Relaxed structures: BaAu2ZnIn

In BaAu2ZnIn, a fraction x of the Zn atoms was replaced by Ga. Every composition used one cell of 10 atoms with 2 of these sites, and the atoms and the lattice relaxed.

BaAu2ZnIn (F222), relaxed in r2SCAN (doubtful: the k-mesh, or the interpolation on it, may be too coarse):
{"group": "F222", "cell": {"a": 6.408, "b": 6.456, "c": 11.932}, "sites": [["Au", "8g", 0, 0, 0.3799], ["Ba", "4a", 0, 0, 0], ["In", "4d", 0.25, 0.25, 0.75], ["Zn", "4c", 0.25, 0.25, 0.25]]}

BaAu2ZnIn (F222), relaxed in PBEsol (doubtful: the k-mesh, or the interpolation on it, may be too coarse):
{"group": "F222", "cell": {"a": 6.329, "b": 6.373, "c": 11.839}, "sites": [["Au", "8g", 0, 0, 0.3819], ["Ba", "4a", 0, 0, 0], ["In", "4d", 0.25, 0.25, 0.75], ["Zn", "4c", 0.25, 0.25, 0.25]]}

BaAu2ZnIn (F222), relaxed in r2SCAN+SOC (doubtful: the k-mesh, or the interpolation on it, may be too coarse):
{"group": "F222", "cell": {"a": 6.415, "b": 6.47, "c": 11.79}, "sites": [["Au", "8g", 0, 0, 0.3795], ["Ba", "4a", 0, 0, 0], ["In", "4d", 0.25, 0.25, 0.75], ["Zn", "4c", 0.25, 0.25, 0.25]]}

BaAu2ZnIn (F222), relaxed in HSE06 (doubtful: the k-mesh, or the interpolation on it, may be too coarse):
{"group": "F222", "cell": {"a": 6.432, "b": 6.461, "c": 12.081}, "sites": [["Au", "8g", 0, 0, 0.3813], ["Ba", "4a", 0, 0, 0], ["In", "4d", 0.25, 0.25, 0.75], ["Zn", "4c", 0.25, 0.25, 0.25]]}

BaAu2ZnIn (F222), relaxed in HSE12s (doubtful: the k-mesh, or the interpolation on it, may be too coarse):
{"group": "F222", "cell": {"a": 6.436, "b": 6.462, "c": 12.117}, "sites": [["Au", "8g", 0, 0, 0.3812], ["Ba", "4a", 0, 0, 0], ["In", "4d", 0.25, 0.25, 0.75], ["Zn", "4c", 0.25, 0.25, 0.25]]}

Ba2Au4ZnGaIn2 (C222), relaxed in PBEsol (doubtful: the k-mesh, or the interpolation on it, may be too coarse):
{"group": "C222", "cell": {"a": 6.369, "b": 11.69, "c": 6.439}, "sites": [["Au", "8l", 0.2473, 0.1307, 0.2477], ["Ba", "4k", 0.25, 0.25, 0.7474], ["Ga", "2a", 0, 0, 0], ["In", "2b", 0, 0.5, 0], ["In", "2d", 0, 0, 0.5], ["Zn", "2c", 0, 0.5, 0.5]]}

Ba2Au4ZnGaIn2 (C222), relaxed in r2SCAN+SOC (doubtful: the k-mesh, or the interpolation on it, may be too coarse):
{"group": "C222", "cell": {"a": 6.448, "b": 11.677, "c": 6.516}, "sites": [["Au", "8l", 0.247, 0.3716, 0.2526], ["Ba", "4k", 0.25, 0.25, 0.7525], ["Ga", "2c", 0, 0.5, 0.5], ["In", "2b", 0, 0.5, 0], ["In", "2d", 0, 0, 0.5], ["Zn", "2a", 0, 0, 0]]}

Ba2Au4ZnGaIn2 (C222), relaxed in HSE06 (doubtful: the k-mesh, or the interpolation on it, may be too coarse):
{"group": "C222", "cell": {"a": 6.448, "b": 11.923, "c": 6.53}, "sites": [["Au", "8l", 0.2457, 0.3703, 0.2539], ["Ba", "4k", 0.25, 0.25, 0.7527], ["Ga", "2c", 0, 0.5, 0.5], ["In", "2b", 0, 0.5, 0], ["In", "2d", 0, 0, 0.5], ["Zn", "2a", 0, 0, 0]]}

Ba2Au4ZnGaIn2 (C222), relaxed in HSE12s (doubtful: the k-mesh, or the interpolation on it, may be too coarse):
{"group": "C222", "cell": {"a": 6.448, "b": 11.958, "c": 6.532}, "sites": [["Au", "8l", 0.2455, 0.3704, 0.254], ["Ba", "4k", 0.25, 0.25, 0.7526], ["Ga", "2c", 0, 0.5, 0.5], ["In", "2b", 0, 0.5, 0], ["In", "2d", 0, 0, 0.5], ["Zn", "2a", 0, 0, 0]]}

BaAu2GaIn (F222), relaxed in r2SCAN (doubtful: the k-mesh, or the interpolation on it, may be too coarse):
{"group": "F222", "cell": {"a": 6.509, "b": 6.559, "c": 11.639}, "sites": [["Au", "8g", 0, 0, 0.3771], ["Ba", "4a", 0, 0, 0], ["Ga", "4d", 0.25, 0.25, 0.75], ["In", "4c", 0.25, 0.25, 0.25]]}

BaAu2GaIn (F222), relaxed in PBEsol (doubtful: the k-mesh, or the interpolation on it, may be too coarse):
{"group": "F222", "cell": {"a": 6.441, "b": 6.484, "c": 11.529}, "sites": [["Au", "8g", 0, 0, 0.3792], ["Ba", "4a", 0, 0, 0], ["Ga", "4d", 0.25, 0.25, 0.75], ["In", "4c", 0.25, 0.25, 0.25]]}

BaAu2GaIn (F222), relaxed in r2SCAN+SOC (doubtful: the k-mesh, or the interpolation on it, may be too coarse):
{"group": "F222", "cell": {"a": 6.512, "b": 6.538, "c": 11.559}, "sites": [["Au", "8g", 0, 0, 0.3771], ["Ba", "4a", 0, 0, 0], ["Ga", "4d", 0.25, 0.25, 0.75], ["In", "4c", 0.25, 0.25, 0.25]]}

BaAu2GaIn (F222), relaxed in HSE06 (doubtful: the k-mesh, or the interpolation on it, may be too coarse):
{"group": "F222", "cell": {"a": 6.515, "b": 6.556, "c": 11.776}, "sites": [["Au", "8g", 0, 0, 0.3777], ["Ba", "4a", 0, 0, 0], ["Ga", "4d", 0.25, 0.25, 0.75], ["In", "4c", 0.25, 0.25, 0.25]]}
